Computed properties of RhSb3Se8 (R-3m)

RhSb3Se8 was built from RhSb3S8 (R-3m) by replacing S by Se.

Method
r2SCAN+D3(BJ): meta-GGA DFT (VASP), gave the structure
HSE06+D3(BJ): hybrid DFT (VASP), at the r2SCAN+D3(BJ) geometry
rev-vdW-DF2: plane-wave DFT (VASP), relaxed for itself

Computing times, on virtual CPUs of a shared Intel Xeon server
Method | k-points | One run
r2SCAN+D3(BJ) (VASP) | 5×5×5 | not given
r2SCAN+D3(BJ) (GPAW) | 5×5×5 | 14 min on 8 CPUs
rev-vdW-DF2 (VASP) | 5×5×5 | not given
rMS-RPBEl (VASP) | 5×5×5 | not given
LAK (VASP) | 5×5×5 | not given
HSE06+D3(BJ) (VASP) | 6×6×6 | not given
PBEsol+DMFT (w2dynamics) | 6×6×6 | not given
One run is the wall time to compute the 12-atom cell from scratch, at fixed geometry with those k-points, plus any analysis of its bands, orbitals and charges, which differs between methods. HSE06+D3(BJ) (VASP) takes its exact exchange from every second k-point along each axis. DMFT's k-points and times are for primitive cells, which can have fewer atoms, and one run covers its bands and all the iterations of its loop.

HSE06+D3(BJ) tends to make a metal's bands too wide and its moments too large, so a GGA is often nearer to measurement. The density of states is a broadened average over interpolated bands, and can be 20% or more from the value at the Fermi level itself.

Properties
Formation energy (eV/atom): r2SCAN+D3(BJ) gives −0.294, rev-vdW-DF2 gives −0.237
Volume per atom (Å³): r2SCAN+D3(BJ) gives 24.86, rev-vdW-DF2 gives 25.02
Density of states within 0.4 eV of E_F (states/eV per atom): r2SCAN+D3(BJ) gives 0.38, HSE06+D3(BJ) gives 0.31, rev-vdW-DF2 gives 0.41

It has no band gap in r2SCAN+D3(BJ). It has none in HSE06+D3(BJ) either. Dynamical mean-field theory (PBEsol+DMFT in w2dynamics; U = 4.5 eV and J = 0.67 eV on Rh d; a static U of 2 eV on Sb p and 3 eV on Se p) describes the paramagnet at 600 K. Such results depend on U and J, and some true Mott insulators stay metals. The paramagnet is a Fermi liquid. It has a mass enhancement of 1.0 and no large unscreened d moment.

Structure
The crystal is trigonal (R-3m). Its primitive cell in POSCAR format:
RhSb3Se8
1.0
3.782 2.1835 6.0214
-3.782 2.1835 6.0214
0 -4.3671 6.0214
Se Rh Sb
8 1 3
Direct
0.2407 0.2407 0.2407
0.7593 0.7593 0.7593
0.2374 0.7757 0.2374
0.7626 0.2243 0.7626
0.2374 0.2374 0.7757
0.7626 0.7626 0.2243
0.7757 0.2374 0.2374
0.2243 0.7626 0.7626
0 0 0
0.5 0.5 0
0 0.5 0.5
0.5 0 0.5